Relaxed structures: In4Te2SeS

Biaxial strain was applied to In4Te2SeS in the (0001) plane. Positive strain is tensile. Indices refer to the conventional cell of the ordered crystal (P3m1). The atoms and the rest of the lattice relaxed, so that the only stress is the imposed one.

In4Te2SeS (P3m1), relaxed in PBE+D3(BJ) (GPAW):
{"group": "P3m1", "cell": {"a": 4.138, "c": 16.738}, "sites": [["In", "1b", "1/3", "2/3", 0.4189], ["In", "1b", "1/3", "2/3", 0.5848], ["In", "1c", "2/3", "1/3", 0.0918], ["In", "1c", "2/3", "1/3", 0.9254], ["S", "1a", 0, 0, 0.1532], ["Se", "1c", "2/3", "1/3", 0.6583], ["Te", "1a", 0, 0, 0.8369], ["Te", "1c", "2/3", "1/3", 0.3309]]}

In4Te2SeS (P3m1), -0.5% biaxial strain in the (0001) plane, relaxed in PBE+D3(BJ) (GPAW):
{"group": "P3m1", "cell": {"a": 4.117, "c": 16.811}, "sites": [["In", "1b", "1/3", "2/3", 0.4194], ["In", "1b", "1/3", "2/3", 0.5845], ["In", "1c", "2/3", "1/3", 0.0911], ["In", "1c", "2/3", "1/3", 0.9256], ["S", "1a", 0, 0, 0.1532], ["Se", "1c", "2/3", "1/3", 0.6584], ["Te", "1a", 0, 0, 0.8368], ["Te", "1c", "2/3", "1/3", 0.331]]}

In4Te2SeS (P3m1), -1% biaxial strain in the (0001) plane, relaxed in PBE+D3(BJ) (GPAW):
{"group": "P3m1", "cell": {"a": 4.097, "c": 16.879}, "sites": [["In", "1b", "1/3", "2/3", 0.4198], ["In", "1b", "1/3", "2/3", 0.5842], ["In", "1c", "2/3", "1/3", 0.0906], ["In", "1c", "2/3", "1/3", 0.9258], ["S", "1a", 0, 0, 0.1533], ["Se", "1c", "2/3", "1/3", 0.6585], ["Te", "1a", 0, 0, 0.8366], ["Te", "1c", "2/3", "1/3", 0.3311]]}

In4Te2SeS (P3m1), -1.5% biaxial strain in the (0001) plane, relaxed in PBE+D3(BJ) (GPAW):
{"group": "P3m1", "cell": {"a": 4.076, "c": 16.944}, "sites": [["In", "1b", "1/3", "2/3", 0.4203], ["In", "1b", "1/3", "2/3", 0.5839], ["In", "1c", "2/3", "1/3", 0.0901], ["In", "1c", "2/3", "1/3", 0.926], ["S", "1a", 0, 0, 0.1533], ["Se", "1c", "2/3", "1/3", 0.6587], ["Te", "1a", 0, 0, 0.8365], ["Te", "1c", "2/3", "1/3", 0.3312]]}

In4Te2SeS (P3m1), -1.5% biaxial strain in the (0001) plane, other dimensions held, relaxed in PBE+D3(BJ) (GPAW):
{"group": "P3m1", "cell": {"a": 4.076, "c": 16.737}, "sites": [["In", "1b", "1/3", "2/3", 0.4194], ["In", "1b", "1/3", "2/3", 0.5846], ["In", "1c", "2/3", "1/3", 0.0911], ["In", "1c", "2/3", "1/3", 0.9255], ["S", "1a", 0, 0, 0.1548], ["Se", "1c", "2/3", "1/3", 0.6599], ["Te", "1a", 0, 0, 0.8351], ["Te", "1c", "2/3", "1/3", 0.3296]]}
